Relaxed structures: Na

Shear strain was applied to pure Na between [110] and [001]. The strain is the decrease of the right angle between them, in hundredths of a radian. Only the atoms relaxed in the strained cells.

Na (Im-3m), +1.12% shear strain between [110] and [001], relaxed in PBEsol (our DFT code) (doubtful):
{"group": "C2/m", "cell": {"a": 4.172, "b": 5.9, "c": 3.594, "beta": 124.84}, "sites": [["Na", "2a", 0, 0, 0]]}

Na (Im-3m), +1.12% shear strain between [110] and [001], relaxed in PBE (VASP):
{"group": "C2/m", "cell": {"a": 4.171, "b": 5.899, "c": 3.593, "beta": 124.84}, "sites": [["Na", "2a", 0, 0, 0]]}

Na (Im-3m), +3.38% shear strain between [110] and [001], relaxed in PBEsol (our DFT code) (doubtful):
{"group": "C2/m", "cell": {"a": 4.173, "b": 5.9, "c": 3.556, "beta": 123.97}, "sites": [["Na", "2a", 0, 0, 0]]}

Na (Im-3m), +3.38% shear strain between [110] and [001], relaxed in PBE (VASP):
{"group": "C2/m", "cell": {"a": 4.172, "b": 5.899, "c": 3.555, "beta": 123.97}, "sites": [["Na", "2a", 0, 0, 0]]}

Na (Im-3m), +3.38% shear strain between [110] and [001], relaxed in r2SCAN (our DFT code):
{"group": "C2/m", "cell": {"a": 4.225, "b": 5.974, "c": 3.6, "beta": 123.97}, "sites": [["Na", "2a", 0, 0, 0]]}
